Relaxed structures: In4Ga3P2As5

One point defect at a time was put into In4Ga3P2As5: As-on-P antisite (site 1 of 2); As vacancy (site 1 of 5); In vacancy (site 2 of 4). The perfect cell has 42 atoms. Its lattice was held, and the atoms relaxed.

A neutral As-on-P antisite (site 1 of 2) in In4Ga3P2As5 (R3m), 42-atom cell, relaxed in r2SCAN:
42
Lattice="0 -7.1715 0 -6.2107 3.5858 0 -2.0702 -1.1953 -23.8267" pbc="T T T"
In -4.14 -4.781 -21.462
In -2.07 -1.195 -21.462
In -6.21 -1.195 -21.401
As -6.21 -3.599 -20.452
As -2.081 -3.579 -20.452
As -4.129 0.007 -20.452
In -6.211 -3.594 -17.832
In -2.078 -3.582 -17.832
In -4.134 0.004 -17.832
As -2.066 -5.974 -16.85
As -4.146 -2.388 -16.85
As -6.211 1.189 -16.85
Ga -2.069 -5.975 -14.408
Ga -4.141 -2.39 -14.408
Ga -6.21 1.194 -14.408
As -4.14 -4.781 -13.642
As -6.211 -1.195 -13.638
As -2.07 -1.195 -13.642
In -4.141 -4.781 -11.004
In -6.212 -1.196 -11.001
In -2.07 -1.196 -11.004
As -6.211 -3.587 -10.02
As -2.071 -3.586 -10.02
As -4.14 0 -10.024
Ga -6.211 -3.586 -7.577
Ga -2.07 -3.586 -7.577
Ga -4.14 0 -7.582
P -2.073 -5.978 -6.892
P -4.141 -2.388 -6.892
P -6.208 1.194 -6.892
In -2.072 -5.977 -4.335
In -4.14 -2.389 -4.335
In -6.209 1.194 -4.335
As -4.14 -4.775 -3.352
As -6.216 -1.198 -3.352
As -2.065 -1.198 -3.352
Ga -4.14 -4.721 -0.911
Ga -6.262 -1.225 -0.91
Ga -2.018 -1.225 -0.911
P -6.211 -3.586 -0.2
P -2.07 -3.586 -0.2
As -4.14 0 -0.199

A neutral As-on-P antisite (site 1 of 2) in In4Ga3P2As5 (R3m), 42-atom cell, relaxed in PBEsol:
42
Lattice="0 -7.1517 0 -6.1936 3.5759 0 -2.0645 -1.192 -23.7271" pbc="T T T"
In -4.129 -4.768 -21.384
In -2.065 -1.192 -21.384
In -6.194 -1.192 -21.322
As -6.194 -3.59 -20.371
As -2.077 -3.569 -20.371
As -4.117 0.007 -20.371
In -6.193 -3.585 -17.762
In -2.072 -3.571 -17.762
In -4.121 0.005 -17.763
As -2.058 -5.956 -16.779
As -4.135 -2.38 -16.779
As -6.193 1.185 -16.779
Ga -2.063 -5.959 -14.338
Ga -4.131 -2.383 -14.338
Ga -6.194 1.19 -14.338
As -4.129 -4.768 -13.582
As -6.194 -1.192 -13.577
As -2.065 -1.192 -13.582
In -4.129 -4.767 -10.956
In -6.194 -1.192 -10.951
In -2.063 -1.192 -10.956
As -6.193 -3.577 -9.973
As -2.065 -3.575 -9.973
As -4.128 0.001 -9.978
Ga -6.194 -3.576 -7.531
Ga -2.065 -3.576 -7.531
Ga -4.129 0 -7.538
P -2.067 -5.961 -6.865
P -4.13 -2.381 -6.865
P -6.191 1.19 -6.865
In -2.066 -5.961 -4.323
In -4.129 -2.382 -4.323
In -6.192 1.191 -4.323
As -4.129 -4.762 -3.341
As -6.199 -1.195 -3.34
As -2.059 -1.195 -3.341
Ga -4.129 -4.706 -0.903
Ga -6.248 -1.223 -0.903
Ga -2.011 -1.223 -0.903
P -6.194 -3.576 -0.205
P -2.065 -3.576 -0.205
As -4.129 0 -0.206

A neutral As vacancy (site 1 of 5) in In4Ga3P2As5 (R3m), 42-atom cell, spin-polarized, relaxed in r2SCAN:
41
Lattice="0 -7.1715 0 -6.2107 3.5858 0 -2.0702 -1.1953 -23.8267" pbc="T T T"
In -4.139 -4.78 -21.51
In -6.207 -1.193 -21.516
In -2.068 -1.194 -21.51
As -6.209 -3.583 -20.514
As -2.067 -3.586 -20.514
As -4.139 0.001 -20.513
In -6.208 -3.587 -17.864
In -2.07 -3.583 -17.864
In -4.143 -0.001 -17.864
As -2.07 -5.976 -16.88
As -4.141 -2.39 -16.873
As -6.21 1.195 -16.873
Ga -2.068 -5.975 -14.41
Ga -4.144 -2.389 -14.406
Ga -6.212 1.192 -14.406
As -4.141 -4.782 -13.638
As -6.212 -1.196 -13.62
As -2.071 -1.195 -13.638
In -4.142 -4.781 -10.979
In -2.071 -1.197 -10.979
In -6.216 -1.198 -10.947
As -6.213 -3.6 -9.976
As -2.084 -3.58 -9.976
As -4.133 0.004 -9.985
Ga -6.216 -3.581 -7.506
Ga -2.068 -3.592 -7.506
Ga -4.155 -0.008 -7.519
P -2.057 -5.969 -6.816
P -4.168 -2.378 -6.812
P -6.213 1.165 -6.812
In -1.74 -5.785 -4.221
In -4.506 -2.133 -4.221
In -6.171 0.75 -4.221
As -4.149 -4.746 -3.476
As -2.044 -1.22 -3.476
Ga -4.139 -4.775 -1.053
Ga -2.064 -1.197 -1.053
Ga -6.209 -1.194 -0.633
P -6.208 -3.584 -0.275
P -2.067 -3.585 -0.275
P -4.137 0.002 -0.284

A neutral As vacancy (site 1 of 5) in In4Ga3P2As5 (R3m), 42-atom cell, spin-polarized, relaxed in PBEsol:
41
Lattice="0 -7.1517 0 -6.1936 3.5759 0 -2.0645 -1.192 -23.7271" pbc="T T T"
In -4.121 -4.77 -21.442
In -6.198 -1.194 -21.44
In -2.063 -1.184 -21.442
As -6.188 -3.578 -20.44
As -2.063 -3.571 -20.44
As -4.13 -0.001 -20.44
In -6.191 -3.579 -17.799
In -2.065 -3.572 -17.799
In -4.131 -0.001 -17.8
As -2.064 -5.959 -16.813
As -4.13 -2.383 -16.804
As -6.193 1.19 -16.804
Ga -2.061 -5.957 -14.344
Ga -4.133 -2.382 -14.338
Ga -6.194 1.187 -14.338
As -4.128 -4.768 -13.577
As -6.194 -1.192 -13.551
As -2.065 -1.191 -13.577
In -4.13 -4.769 -10.93
In -6.196 -1.193 -10.889
In -2.066 -1.192 -10.93
As -6.194 -3.593 -9.922
As -2.079 -3.568 -9.922
As -4.118 0.007 -9.923
Ga -6.195 -3.57 -7.457
Ga -2.061 -3.58 -7.457
Ga -4.138 -0.005 -7.457
P -2.043 -5.947 -6.776
P -4.155 -2.371 -6.773
P -6.196 1.163 -6.773
In -1.696 -5.747 -4.199
In -4.501 -2.17 -4.196
In -6.195 0.763 -4.196
As -4.13 -4.768 -3.462
As -2.065 -1.192 -3.462
Ga -4.126 -4.767 -1.034
Ga -2.062 -1.19 -1.034
Ga -6.19 -1.19 -0.698
P -6.191 -3.578 -0.295
P -2.065 -3.572 -0.295
P -4.122 0.004 -0.293

A neutral In vacancy (site 2 of 4) in In4Ga3P2As5 (R3m), 42-atom cell, relaxed in r2SCAN:
41
Lattice="0 -7.1715 0 -6.2107 3.5858 0 -2.0702 -1.1953 -23.8267" pbc="T T T"
In -4.138 -4.781 -21.467
In -6.211 -1.195 -21.462
In -2.069 -1.193 -21.467
As -6.209 -3.587 -20.444
As -2.071 -3.583 -20.444
As -4.138 0.001 -20.443
In -6.207 -3.583 -17.797
In -2.066 -3.584 -17.797
In -4.137 0.002 -17.796
As -2.061 -5.971 -16.784
As -4.141 -2.386 -16.788
As -6.207 1.193 -16.788
Ga -2.017 -5.946 -14.287
Ga -4.186 -2.359 -14.293
Ga -6.206 1.14 -14.293
As -4.137 -4.777 -13.583
As -2.065 -1.195 -13.583
As -6.205 -1.192 -13.406
In -4.143 -4.776 -10.902
In -2.067 -1.2 -10.902
As -1.757 -3.772 -10.139
As -6.215 -3.221 -10.139
As -4.443 -0.175 -10.14
Ga -6.217 -3.561 -7.694
Ga -2.052 -3.603 -7.694
Ga -4.171 -0.018 -7.688
P -2.088 -5.986 -6.948
P -4.134 -2.401 -6.949
P -6.216 1.206 -6.949
In -2.082 -5.983 -4.39
In -4.136 -2.397 -4.391
In -6.214 1.203 -4.391
As -4.144 -4.783 -3.368
As -6.213 -1.197 -3.388
As -2.074 -1.197 -3.368
Ga -4.143 -4.782 -0.918
Ga -6.213 -1.196 -0.93
Ga -2.072 -1.196 -0.918
P -6.213 -3.585 -0.21
P -2.071 -3.587 -0.21
P -4.143 -0.001 -0.207

A neutral In vacancy (site 2 of 4) in In4Ga3P2As5 (R3m), 42-atom cell, relaxed in PBEsol:
41
Lattice="0 -7.1517 0 -6.1936 3.5759 0 -2.0645 -1.192 -23.7271" pbc="T T T"
In -4.126 -4.769 -21.381
In -6.195 -1.193 -21.373
In -2.064 -1.189 -21.381
As -6.191 -3.579 -20.35
As -2.066 -3.572 -20.35
As -4.126 0.001 -20.349
In -6.19 -3.576 -17.709
In -2.063 -3.573 -17.709
In -4.123 0.003 -17.708
As -2.052 -5.953 -16.686
As -4.133 -2.378 -16.689
As -6.19 1.186 -16.689
Ga -1.995 -5.92 -14.191
Ga -4.192 -2.342 -14.196
Ga -6.189 1.116 -14.196
As -4.126 -4.764 -13.511
As -2.06 -1.191 -13.511
As -6.188 -1.189 -13.226
In -4.131 -4.764 -10.841
In -2.062 -1.195 -10.841
As -1.694 -3.794 -10.135
As -6.197 -3.146 -10.135
As -4.49 -0.208 -10.135
Ga -2.043 -3.595 -7.69
Ga -6.199 -3.547 -7.69
Ga -4.163 -0.02 -7.682
P -2.086 -5.972 -6.949
P -4.118 -2.397 -6.95
P -6.199 1.208 -6.95
In -2.078 -5.968 -4.399
In -4.121 -2.392 -4.4
In -6.197 1.203 -4.4
As -4.132 -4.77 -3.365
As -6.195 -1.193 -3.393
As -2.068 -1.193 -3.365
Ga -4.131 -4.77 -0.912
Ga -6.195 -1.193 -0.93
Ga -2.067 -1.193 -0.912
P -6.195 -3.575 -0.216
P -2.065 -3.578 -0.216
P -4.132 -0.002 -0.212
